Relaxed structures: Zr3Nb3Ir2

Shear strain was applied to Zr3Nb3Ir2 between [100] and [001]. The strain is the decrease of the right angle between them, in hundredths of a radian. Only the atoms relaxed in the strained cells.

Zr3Nb3Ir2 (Pmm2), relaxed in r2SCAN:
{"group": "Pmm2", "cell": {"a": 5.229, "b": 5.311, "c": 5.266}, "sites": [["Ir", "1b", 0, 0.5, 0.7463], ["Ir", "1c", 0.5, 0, 0.2538], ["Nb", "1a", 0, 0, 0.4954], ["Nb", "2f", 0.2486, 0.5, 0.2504], ["Zr", "1a", 0, 0, 0.0028], ["Zr", "2h", 0.5, 0.2522, 0.7491]]}

Zr3Nb3Ir2 (Pmm2), relaxed in PBEsol:
{"group": "Pmm2", "cell": {"a": 5.195, "b": 5.254, "c": 5.222}, "sites": [["Ir", "1b", 0, 0.5, 0.7462], ["Ir", "1c", 0.5, 0, 0.2535], ["Nb", "1a", 0, 0, 0.4961], ["Nb", "2f", 0.2487, 0.5, 0.2502], ["Zr", "1a", 0, 0, 0.0028], ["Zr", "2h", 0.5, 0.2519, 0.7492]]}

Zr3Nb3Ir2 (Pmm2), relaxed in HSE06:
{"group": "Pmm2", "cell": {"a": 5.188, "b": 5.32, "c": 5.247}, "sites": [["Ir", "1b", 0, 0.5, 0.7458], ["Ir", "1c", 0.5, 0, 0.2551], ["Nb", "1a", 0, 0, 0.4956], ["Nb", "2f", 0.2489, 0.5, 0.25], ["Zr", "1a", 0, 0, 0.0027], ["Zr", "2h", 0.5, 0.2517, 0.749]]}

Zr3Nb3Ir2 (Pmm2), +1.12% shear strain between [100] and [001], relaxed in r2SCAN:
{"group": "Pm", "cell": {"a": 5.229, "b": 5.312, "c": 5.267, "beta": 90.64}, "sites": [["Ir", "1a", 0.4995, 0, 0.7462], ["Ir", "1b", 0, 0.5, 0.2537], ["Nb", "1a", 0.0014, 0, 0.5046], ["Nb", "1b", 0.2486, 0.5, 0.7486], ["Nb", "1b", 0.7514, 0.5, 0.7507], ["Zr", "1a", 0.9988, 0, 0.9972], ["Zr", "2c", 0.5002, 0.2522, 0.2509]]}

Zr3Nb3Ir2 (Pmm2), +1.12% shear strain between [100] and [001], relaxed in PBEsol:
{"group": "Pm", "cell": {"a": 5.196, "b": 5.254, "c": 5.222, "beta": 90.64}, "sites": [["Ir", "1a", 0.4996, 0, 0.7465], ["Ir", "1b", 0, 0.5, 0.2538], ["Nb", "1a", 0.0011, 0, 0.5039], ["Nb", "1b", 0.2487, 0.5, 0.749], ["Nb", "1b", 0.7513, 0.5, 0.7507], ["Zr", "1a", 0.999, 0, 0.9972], ["Zr", "2c", 0.5002, 0.2519, 0.2508]]}

Zr3Nb3Ir2 (Pmm2), +1.12% shear strain between [100] and [001], relaxed in HSE06:
{"group": "Pm", "cell": {"a": 5.188, "b": 5.318, "c": 5.248, "beta": 90.64}, "sites": [["Ir", "1a", 0.4994, 0, 0.7449], ["Ir", "1b", 0.9999, 0.5, 0.2542], ["Nb", "1a", 0.0015, 0, 0.5044], ["Nb", "1b", 0.2487, 0.5, 0.7488], ["Nb", "1b", 0.751, 0.5, 0.7511], ["Zr", "1a", 0.9987, 0, 0.9973], ["Zr", "2c", 0.5004, 0.2517, 0.251]]}

Zr3Nb3Ir2 (Pmm2), +2.25% shear strain between [100] and [001], relaxed in r2SCAN:
{"group": "Pm", "cell": {"a": 5.229, "b": 5.312, "c": 5.267, "beta": 91.29}, "sites": [["Ir", "1a", 0.4991, 0, 0.7462], ["Ir", "1b", 0.9999, 0.5, 0.2537], ["Nb", "1a", 0.0028, 0, 0.5047], ["Nb", "1b", 0.2485, 0.5, 0.7476], ["Nb", "1b", 0.7513, 0.5, 0.7517], ["Zr", "1a", 0.9975, 0, 0.9971], ["Zr", "2c", 0.5004, 0.2522, 0.2509]]}

Zr3Nb3Ir2 (Pmm2), +2.25% shear strain between [100] and [001], relaxed in PBEsol:
{"group": "Pm", "cell": {"a": 5.196, "b": 5.254, "c": 5.222, "beta": 91.29}, "sites": [["Ir", "1a", 0.4992, 0, 0.7465], ["Ir", "1b", 0, 0.5, 0.2538], ["Nb", "1a", 0.0022, 0, 0.504], ["Nb", "1b", 0.2486, 0.5, 0.7482], ["Nb", "1b", 0.7513, 0.5, 0.7515], ["Zr", "1a", 0.998, 0, 0.9972], ["Zr", "2c", 0.5003, 0.252, 0.2508]]}

Zr3Nb3Ir2 (Pmm2), +2.25% shear strain between [100] and [001], relaxed in HSE06:
{"group": "Pm", "cell": {"a": 5.188, "b": 5.318, "c": 5.248, "beta": 91.29}, "sites": [["Ir", "1a", 0.4988, 0, 0.7449], ["Ir", "1b", 0.9998, 0.5, 0.2542], ["Nb", "1a", 0.0031, 0, 0.5046], ["Nb", "1b", 0.2485, 0.5, 0.7476], ["Nb", "1b", 0.751, 0.5, 0.7523], ["Zr", "1a", 0.9974, 0, 0.9973], ["Zr", "2c", 0.5007, 0.2517, 0.251]]}

Zr3Nb3Ir2 (Pmm2), +3.38% shear strain between [100] and [001], relaxed in r2SCAN:
{"group": "Pm", "cell": {"a": 5.23, "b": 5.312, "c": 5.267, "beta": 91.94}, "sites": [["Ir", "1a", 0.4986, 0, 0.7462], ["Ir", "1b", 0.9999, 0.5, 0.2536], ["Nb", "1a", 0.0042, 0, 0.5047], ["Nb", "1b", 0.2484, 0.5, 0.7466], ["Nb", "1b", 0.7514, 0.5, 0.7528], ["Zr", "1a", 0.9964, 0, 0.9971], ["Zr", "2c", 0.5006, 0.2522, 0.2509]]}

Zr3Nb3Ir2 (Pmm2), +3.38% shear strain between [100] and [001], relaxed in PBEsol:
{"group": "Pm", "cell": {"a": 5.196, "b": 5.254, "c": 5.222, "beta": 91.94}, "sites": [["Ir", "1a", 0.4988, 0, 0.7465], ["Ir", "1b", 0, 0.5, 0.2538], ["Nb", "1a", 0.0032, 0, 0.504], ["Nb", "1b", 0.2486, 0.5, 0.7473], ["Nb", "1b", 0.7513, 0.5, 0.7524], ["Zr", "1a", 0.9971, 0, 0.9972], ["Zr", "2c", 0.5005, 0.252, 0.2508]]}

Zr3Nb3Ir2 (Pmm2), +3.38% shear strain between [100] and [001], relaxed in HSE06:
{"group": "Pm", "cell": {"a": 5.189, "b": 5.318, "c": 5.249, "beta": 91.94}, "sites": [["Ir", "1a", 0.4983, 0, 0.7449], ["Ir", "1b", 0.9997, 0.5, 0.2541], ["Nb", "1a", 0.0046, 0, 0.5047], ["Nb", "1b", 0.2483, 0.5, 0.7465], ["Nb", "1b", 0.751, 0.5, 0.7534], ["Zr", "1a", 0.9961, 0, 0.9973], ["Zr", "2c", 0.501, 0.2518, 0.2509]]}
